Relaxed structures: GeSi5N8

In GeSi5N8, one N atom in 16 (next to 1 Ge and 2 Si) was replaced by C or O. All runs used one cell of 28 atoms, in which the atoms and the lattice relaxed.

C substituting for N (next to 1 Ge and 2 Si) in GeSi5N8 (I-4), 1 in 16, spin-polarized, relaxed in PBE (GPAW):
28
Lattice="-6.5795 0.0338 -0.028 0.0338 -6.5874 -0.0334 0.0283 0.0338 6.6294" pbc="T T T"
N -3.001 -5.087 0.543
N -3.496 -1.456 0.581
Si -1.618 -4.061 0.811
Si -4.924 -2.422 0.848
N -0.147 -5.095 0.958
N -6.36 -1.372 1.009
Ge -3.241 -6.557 1.625
N -4.703 -3.466 2.279
N -1.827 -3.05 2.264
Si -5.734 -4.899 2.421
Si -0.793 -1.62 2.46
N -4.741 -6.317 2.691
N -1.79 -0.216 2.738
Si -3.26 -3.279 3.294
N -0.201 -4.778 3.832
N -6.354 -1.729 3.835
Si -1.587 -5.775 4.108
Si -4.937 -0.761 4.132
N -3.002 -4.73 4.285
N -3.518 -1.845 4.351
Ge 0.018 -3.273 4.925
N -5.07 -6.342 5.546
N -1.418 -0.187 5.595
Si -3.991 -4.93 5.739
Si -2.469 -1.61 5.789
C -5.034 -3.455 5.999
N -1.483 -3.024 6.019
Si 0.062 -6.548 6.583

O substituting for N (next to 1 Ge and 2 Si) in GeSi5N8 (I-4), 1 in 16, spin-polarized, relaxed in PBE (GPAW):
28
Lattice="-6.624 0.0168 -0.0587 0.0168 -6.5244 0.015 0.0592 -0.015 6.6833" pbc="T T T"
N -3.007 -5.081 0.584
N -3.547 -1.439 0.563
Si -1.635 -4.037 0.83
Si -4.906 -2.444 0.893
N -6.387 -1.451 0.936
N -0.173 -5.064 1.003
Ge -3.273 -6.517 1.69
N -4.734 -3.472 2.313
N -1.858 -3.04 2.287
Si -5.808 -4.891 2.433
Si -0.79 -1.628 2.456
N -4.79 -6.281 2.72
N -1.805 -0.244 2.737
Si -3.288 -3.27 3.339
N -6.4 -1.698 3.8
N -0.244 -4.764 3.855
Si -4.966 -0.767 4.126
Si -1.611 -5.764 4.173
N -3.046 -4.715 4.366
N -3.547 -1.835 4.374
Ge 0.005 -3.246 4.969
N -5.11 -6.27 5.604
N -1.405 -0.235 5.624
Si -2.494 -1.639 5.817
Si -3.955 -4.946 5.86
N -1.54 -3.06 6.074
O -4.756 -3.527 6.274
Si 0.052 -0.016 6.653
